Relaxed structures: HfTi3Si4

Shear strain was applied to HfTi3Si4 between [100] and [010]. The strain is the decrease of the right angle between them, in hundredths of a radian. Indices refer to the conventional cell of the ordered crystal (Pm). Only the atoms relaxed in the strained cells.

HfTi3Si4 (Pm), relaxed in r2SCAN (VASP):
{"group": "Pm", "cell": {"a": 6.608, "b": 3.668, "c": 10.113, "beta": 90.07}, "sites": [["Hf", "1a", 0.1768, 0, 0.5644], ["Hf", "1b", 0.3263, 0.5, 0.3128], ["Si", "1a", 0.031, 0, 0.317], ["Si", "1a", 0.0421, 0, 0.8265], ["Si", "1a", 0.5418, 0, 0.9263], ["Si", "1a", 0.559, 0, 0.4304], ["Si", "1b", 0.4562, 0.5, 0.0665], ["Si", "1b", 0.4707, 0.5, 0.5757], ["Si", "1b", 0.9491, 0.5, 0.6835], ["Si", "1b", 0.9501, 0.5, 0.1739], ["Ti", "1a", 0.175, 0, 0.0638], ["Ti", "1a", 0.6732, 0, 0.1831], ["Ti", "1a", 0.6785, 0, 0.6891], ["Ti", "1b", 0.3223, 0.5, 0.8142], ["Ti", "1b", 0.8197, 0.5, 0.9356], ["Ti", "1b", 0.8283, 0.5, 0.4371]]}

HfTi3Si4 (Pm), +0.75% shear strain between [100] and [010], relaxed in r2SCAN (VASP):
16
Lattice="6.6077 0.0247 -0.0004 0.0138 3.6682 0 -0.0116 0 10.1126" pbc="T T T"
Ti 1.156 0.006 0.645
Si 3.021 1.847 0.672
Si 6.283 1.859 1.759
Ti 4.446 0.017 1.852
Si 0.201 0.001 3.205
Hf 2.16 1.841 3.163
Ti 5.475 1.854 4.42
Si 3.703 3.68 4.353
Hf 1.161 0.005 5.707
Si 3.11 1.845 5.822
Si 6.27 1.858 6.911
Ti 4.475 0.017 6.968
Ti 2.127 1.842 8.234
Si 0.282 3.668 8.358
Si 3.583 3.681 9.367
Ti 5.412 1.854 9.461

HfTi3Si4 (Pm), +0.75% shear strain between [100] and [010], relaxed in LDA (VASP):
16
Lattice="6.5148 0.0244 0 0.0136 3.6314 0 -0.0109 0 9.9966" pbc="T T T"
Ti 1.141 0.006 0.645
Si 2.976 1.828 0.672
Si 6.189 1.84 1.722
Ti 4.382 0.017 1.825
Hf 2.128 1.823 3.134
Si 0.193 0.001 3.175
Si 3.662 3.644 4.292
Ti 5.401 1.835 4.369
Hf 1.149 0.005 5.646
Si 3.072 1.827 5.77
Si 6.178 1.84 6.824
Ti 4.417 0.017 6.885
Ti 2.094 1.823 8.143
Si 0.281 3.632 8.278
Si 3.532 3.644 9.245
Ti 5.331 1.835 9.345

HfTi3Si4 (Pm), +1.5% shear strain between [100] and [010], relaxed in r2SCAN (VASP):
16
Lattice="6.6077 0.0494 -0.0004 0.0276 3.6682 0 -0.0116 -0.0001 10.1126" pbc="T T T"
Ti 1.155 0.012 0.645
Si 3.028 1.859 0.672
Si 6.29 1.883 1.759
Ti 4.446 0.035 1.852
Si 0.201 0.002 3.205
Hf 2.167 1.848 3.163
Ti 5.482 1.873 4.42
Si 3.716 3.693 4.353
Hf 1.161 0.009 5.707
Si 3.117 1.856 5.821
Si 6.277 1.883 6.912
Ti 4.475 0.035 6.969
Ti 2.134 1.849 8.233
Si 0.296 3.669 8.358
Si 3.597 3.694 9.367
Ti 5.42 1.873 9.462

HfTi3Si4 (Pm), +1.5% shear strain between [100] and [010], relaxed in LDA (VASP):
16
Lattice="6.5148 0.0489 0 0.0272 3.6314 0 -0.0109 -0.0001 9.9966" pbc="T T T"
Ti 1.141 0.012 0.645
Si 2.983 1.84 0.672
Si 6.196 1.864 1.722
Ti 4.381 0.035 1.825
Hf 2.135 1.829 3.134
Si 0.193 0.002 3.175
Si 3.676 3.656 4.293
Ti 5.408 1.854 4.369
Hf 1.149 0.01 5.646
Si 3.079 1.838 5.77
Si 6.185 1.864 6.824
Ti 4.417 0.035 6.886
Ti 2.101 1.83 8.143
Si 0.294 3.632 8.278
Si 3.546 3.657 9.245
Ti 5.338 1.854 9.345

HfTi3Si4 (Pm), +2.25% shear strain between [100] and [010], relaxed in r2SCAN (VASP):
16
Lattice="6.6077 0.074 -0.0004 0.0414 3.6682 0 -0.0116 -0.0001 10.1126" pbc="T T T"
Ti 1.155 0.017 0.645
Si 3.035 1.871 0.672
Si 6.297 1.908 1.759
Ti 4.445 0.052 1.853
Si 0.201 0.003 3.205
Hf 2.174 1.855 3.163
Ti 5.489 1.893 4.421
Si 3.73 3.705 4.353
Hf 1.161 0.014 5.707
Si 3.124 1.867 5.821
Si 6.284 1.907 6.912
Ti 4.475 0.052 6.969
Ti 2.142 1.856 8.233
Si 0.31 3.669 8.358
Si 3.61 3.707 9.367
Ti 5.427 1.893 9.462

HfTi3Si4 (Pm), +2.25% shear strain between [100] and [010], relaxed in LDA (VASP):
16
Lattice="6.5148 0.0733 0 0.0409 3.6314 0 -0.0109 -0.0001 9.9966" pbc="T T T"
Ti 1.141 0.017 0.644
Si 2.99 1.853 0.672
Si 6.203 1.889 1.722
Ti 4.381 0.052 1.825
Hf 2.142 1.836 3.134
Si 0.193 0.002 3.174
Si 3.689 3.668 4.293
Ti 5.415 1.873 4.37
Hf 1.149 0.014 5.646
Si 3.086 1.849 5.77
Si 6.192 1.888 6.825
Ti 4.417 0.052 6.886
Ti 2.108 1.837 8.143
Si 0.308 3.632 8.278
Si 3.559 3.669 9.245
Ti 5.345 1.873 9.346
